Crystal record: Sc2GeSe4 (P1)

Sc2GeSe4 was derived from Sc2GeTe4 (C2/m) by replacing Te by Se, then rearranging the Sc and Ge atoms into a pattern of space group P1.

Method
HSE06: hybrid DFT (VASP), gave the structure
r2SCAN: meta-GGA DFT (VASP), relaxed for itself
PET-OMat-S: machine-learned potential, relaxed for itself

Computing times, on virtual CPUs of a shared Intel Xeon server
Method | k-points | One run
HSE06 (VASP) | 2×2×2 | 12 min on 16 CPUs
r2SCAN (VASP) | 5×5×4 | 6.1 min on 16 CPUs
PET-OMat-S | n/a | under 1 s on 1 CPU
One run is the wall time to compute the 14-atom cell from scratch, at fixed geometry with those k-points, plus any analysis of its bands, orbitals and charges, which differs between methods. Semilocal runs correct the energies, forces and stresses of HSE06 (VASP) for a coarse k-mesh, and a single run's time leaves them out.

The HSE06 k-mesh is coarse, which can put its gap about 0.05 eV off.

Structure
The crystal is triclinic (P1). Its primitive cell in extended XYZ format, in Å:
14
Lattice="7.1317 1.9625 -0.0966 4.1455 -1.961 6.0404 -0.0074 -7.8219 0.0125" pbc="T T T"
Sc 2.989 -7.794 1.674
Sc 2.915 -3.938 1.663
Sc 8.357 -3.902 4.308
Sc 4.119 -9.767 6.016
Ge 8.286 0.007 4.115
Ge 7.043 -2.005 0.028
Se 7.576 -5.81 2.583
Se 7.572 -1.987 2.665
Se 3.69 -5.845 3.299
Se 3.725 -1.977 3.292
Se 5.207 -0.001 0.064
Se 5.171 -3.882 0.08
Se 6.166 -3.846 5.946
Se 6.07 -7.906 5.969

Properties
Property | Method and value
Band gap (eV) | HSE06 gives 1.22, r2SCAN gives 0.80
Formation energy (eV/atom) | HSE06 gives −1.400, r2SCAN gives −1.404, PET-OMat-S gives −1.235
Volume per atom (Å³) | HSE06 gives 24.27, r2SCAN gives 24.27, PET-OMat-S gives 24.65
Bulk modulus (GPa) | PET-OMat-S gives 47
Harmonic-mean electron mass (m_e) | r2SCAN gives 1.094

In HSE06 the gap is indirect. PBEsol in the program GPAW disagrees on the harmonic-mean electron mass, giving 0.744 m_e.

Stability
At 0 K, PET-OMat-S finds no imaginary vibration at the zone centre. In HSE06 another ordering, of space group C2/m, lies 10 meV/atom lower.